Relaxed structures: LaPt2GeSi

The outermost plane of La on both faces of a (010) film of LaPt2GeSi was replaced by Sc, Nd or Lu. The film has 25 atoms in its cell. They relaxed, at the in-plane lattice that an earlier step gave it.

A (010) film of LaPt2GeSi, about 11 Å thick ({100} on the underlying tetragonal axes), relaxed in PBEsol:
25
Lattice="4.3233 0 0 0 9.8716 0 0 0 21.6564" pbc="T T F"
Ge 0 4.934 6.224
La 2.162 2.489 6.613
Pt 2.162 6.234 6.566
Si 2.162 8.703 6.592
Pt 0 9.706 6.844
Pt 0 3.819 8.552
Si 2.162 4.952 8.603
La 0 7.309 8.675
Ge 0 1.366 8.789
Pt 2.162 9.839 8.799
La 2.162 2.581 10.828
Ge 0 4.883 10.828
Pt 2.162 6.09 10.828
Si 2.162 8.489 10.828
Pt 0 9.77 10.828
Ge 0 1.366 12.868
Pt 2.162 9.839 12.857
La 0 7.309 12.982
Pt 0 3.819 13.104
Si 2.162 4.952 13.053
Pt 0 9.706 14.813
La 2.162 2.489 15.043
Pt 2.162 6.234 15.09
Si 2.162 8.703 15.064
Ge 0 4.934 15.433

A (010) film of LaPt2GeSi, about 11 Å thick ({100} on the underlying tetragonal axes), with Sc for the outermost La, relaxed in PBEsol:
25
Lattice="4.3233 0 0 0 9.8716 0 0 0 22.2108" pbc="T T F"
Ge 0 4.84 6.488
Pt 2.162 6.124 6.844
Si 2.162 8.596 6.893
Pt 0 9.6 7.114
Sc 2.162 2.703 7.367
Pt 0 3.82 8.848
Si 2.162 4.996 8.937
Pt 2.162 0.032 9.007
Ge 0 1.355 9.011
La 0 7.337 8.959
La 2.162 2.556 11.105
Ge 0 4.896 11.105
Pt 2.162 6.14 11.105
Si 2.162 8.565 11.105
Pt 0 9.809 11.105
Pt 2.162 0.032 13.204
Ge 0 1.355 13.2
Si 2.162 4.996 13.274
La 0 7.337 13.252
Pt 0 3.82 13.363
Sc 2.162 2.703 14.844
Pt 0 9.6 15.097
Si 2.162 8.596 15.318
Pt 2.162 6.124 15.367
Ge 0 4.84 15.723

A (010) film of LaPt2GeSi, about 11 Å thick ({100} on the underlying tetragonal axes), with Lu for the outermost La, relaxed in PBEsol:
25
Lattice="4.3233 0 0 0 9.8716 0 0 0 22.2108" pbc="T T F"
Ge 0 4.882 6.479
Pt 2.162 6.196 6.827
Si 2.162 8.689 6.869
Pt 0 9.713 7.114
Lu 2.162 2.528 7.246
Pt 0 3.813 8.825
Si 2.162 4.981 8.893
La 0 7.326 8.932
Pt 2.162 9.868 9.049
Ge 0 1.356 9.076
La 2.162 2.572 11.105
Ge 0 4.884 11.105
Pt 2.162 6.102 11.105
Si 2.162 8.505 11.105
Pt 0 9.752 11.105
Ge 0 1.356 13.135
Pt 2.162 9.868 13.162
Si 2.162 4.981 13.317
La 0 7.326 13.279
Pt 0 3.813 13.386
Lu 2.162 2.528 14.965
Pt 0 9.713 15.096
Si 2.162 8.689 15.341
Pt 2.162 6.196 15.384
Ge 0 4.882 15.732
